Relaxed structures: Nb2W2CN3

In Nb2W2CN3, every W atom was replaced by Ti, Mo or Ta. Each began in the structure of Nb2W2CN3, and the atoms and the lattice relaxed within its symmetry.

Nb2W2CN3 (Pm), relaxed in r2SCAN+D3(BJ)-ATM:
{"group": "Pm", "cell": {"a": 5.697, "b": 2.917, "c": 5.806, "beta": 119.28}, "sites": [["C", "1a", 0.9086, 0, 0.8341], ["N", "1a", 0.4221, 0, 0.8298], ["N", "1b", 0.1731, 0.5, 0.3372], ["N", "1b", 0.6623, 0.5, 0.3328], ["Nb", "1a", 0.9984, 0, 0.498], ["Nb", "1b", 0.2502, 0.5, 0.0028], ["W", "1a", 0.5026, 0, 0.503], ["W", "1b", 0.7493, 0.5, 0.9958]]}

Nb2Ti2CN3 (Pm), relaxed in PBEsol:
{"group": "Pm", "cell": {"a": 5.525, "b": 2.937, "c": 5.766, "beta": 118.35}, "sites": [["C", "1a", 0.9132, 0, 0.8357], ["N", "1a", 0.417, 0, 0.8276], ["N", "1b", 0.1711, 0.5, 0.3376], ["N", "1b", 0.6669, 0.5, 0.3336], ["Nb", "1a", 0.9997, 0, 0.5008], ["Nb", "1b", 0.2494, 0.5, 0.0006], ["Ti", "1a", 0.4991, 0, 0.4989], ["Ti", "1b", 0.7503, 0.5, 0.9984]]}

Nb2Ti2CN3 (Pm), relaxed in r2SCAN+D3(BJ)-ATM:
{"group": "Pm", "cell": {"a": 5.538, "b": 2.953, "c": 5.796, "beta": 118.24}, "sites": [["C", "1a", 0.9118, 0, 0.836], ["N", "1a", 0.4183, 0, 0.827], ["N", "1b", 0.1718, 0.5, 0.3385], ["N", "1b", 0.6664, 0.5, 0.3335], ["Nb", "1a", 0.0004, 0, 0.5034], ["Nb", "1b", 0.2485, 0.5, 0.9993], ["Ti", "1a", 0.497, 0, 0.4948], ["Ti", "1b", 0.7526, 0.5, 0.0008]]}

Nb2Mo2CN3 (Pm), relaxed in PBEsol:
{"group": "Pm", "cell": {"a": 5.643, "b": 2.908, "c": 5.776, "beta": 119.14}, "sites": [["C", "1a", 0.91, 0, 0.8339], ["Mo", "1a", 0.5029, 0, 0.5037], ["Mo", "1b", 0.7484, 0.5, 0.9954], ["N", "1a", 0.4186, 0, 0.8298], ["N", "1b", 0.171, 0.5, 0.3354], ["N", "1b", 0.6649, 0.5, 0.334], ["Nb", "1a", 0.9986, 0, 0.4965], ["Nb", "1b", 0.2523, 0.5, 0.0046]]}

Nb2Mo2CN3 (Pm), relaxed in r2SCAN+D3(BJ)-ATM:
{"group": "Pm", "cell": {"a": 5.668, "b": 2.921, "c": 5.8, "beta": 119.14}, "sites": [["C", "1a", 0.9101, 0, 0.8341], ["Mo", "1a", 0.5034, 0, 0.5042], ["Mo", "1b", 0.7483, 0.5, 0.9946], ["N", "1a", 0.4186, 0, 0.8297], ["N", "1b", 0.1714, 0.5, 0.3361], ["N", "1b", 0.6647, 0.5, 0.3332], ["Nb", "1a", 0.9984, 0, 0.4966], ["Nb", "1b", 0.2518, 0.5, 0.0049]]}

Nb2Ta2CN3 (Pm), relaxed in PBEsol:
{"group": "Pm", "cell": {"a": 5.707, "b": 2.955, "c": 5.854, "beta": 119.16}, "sites": [["C", "1a", 0.9157, 0, 0.834], ["N", "1a", 0.4168, 0, 0.8296], ["N", "1b", 0.169, 0.5, 0.336], ["N", "1b", 0.6655, 0.5, 0.3339], ["Nb", "1a", 0.9993, 0, 0.5007], ["Nb", "1b", 0.248, 0.5, 0.9981], ["Ta", "1a", 0.5007, 0, 0.5005], ["Ta", "1b", 0.7517, 0.5, 0.0006]]}

Nb2Ta2CN3 (Pm), relaxed in r2SCAN+D3(BJ)-ATM:
{"group": "Pm", "cell": {"a": 5.728, "b": 2.966, "c": 5.877, "beta": 119.15}, "sites": [["C", "1a", 0.9153, 0, 0.8342], ["N", "1a", 0.4173, 0, 0.8294], ["N", "1b", 0.1696, 0.5, 0.3364], ["N", "1b", 0.665, 0.5, 0.3334], ["Nb", "1a", 0.9992, 0, 0.5009], ["Nb", "1b", 0.2474, 0.5, 0.9979], ["Ta", "1a", 0.5011, 0, 0.5009], ["Ta", "1b", 0.7519, 0.5, 0.0002]]}

Nb2Ti2CN3 (Pm), held on the lattice of Nb2W2CN3, spin-polarized, relaxed in r2SCAN:
{"group": "Pm", "cell": {"a": 5.706, "b": 2.923, "c": 5.817, "beta": 119.27}, "sites": [["C", "1a", 0.9163, 0, 0.8354], ["N", "1a", 0.4152, 0, 0.8292], ["N", "1b", 0.1703, 0.5, 0.3369], ["N", "1b", 0.6669, 0.5, 0.3326], ["Nb", "1a", 0.9995, 0, 0.5005], ["Nb", "1b", 0.2488, 0.5, 0.0005], ["Ti", "1a", 0.5009, 0, 0.5023], ["Ti", "1b", 0.7489, 0.5, 0.996]]}

Nb2Ti2CN3 (Pm), held on the lattice of Nb2W2CN3, spin-polarized, relaxed in PBEsol:
{"group": "Pm", "cell": {"a": 5.675, "b": 2.908, "c": 5.786, "beta": 119.29}, "sites": [["C", "1a", 0.9139, 0, 0.8351], ["N", "1a", 0.4162, 0, 0.8287], ["N", "1b", 0.1707, 0.5, 0.3374], ["N", "1b", 0.6676, 0.5, 0.3332], ["Nb", "1a", 0.9996, 0, 0.5004], ["Nb", "1b", 0.2499, 0.5, 0.0021], ["Ti", "1a", 0.4999, 0, 0.5007], ["Ti", "1b", 0.749, 0.5, 0.9958]]}

Nb2Ti2CN3 (Pm), held on the lattice of Nb2W2CN3, spin-polarized, relaxed in r2SCAN+D3(BJ)-ATM:
{"group": "Pm", "cell": {"a": 5.697, "b": 2.917, "c": 5.806, "beta": 119.28}, "sites": [["C", "1a", 0.916, 0, 0.8353], ["N", "1a", 0.4154, 0, 0.8291], ["N", "1b", 0.1703, 0.5, 0.337], ["N", "1b", 0.6669, 0.5, 0.3326], ["Nb", "1a", 0.9995, 0, 0.5005], ["Nb", "1b", 0.2489, 0.5, 0.0007], ["Ti", "1a", 0.5009, 0, 0.5022], ["Ti", "1b", 0.7488, 0.5, 0.9958]]}
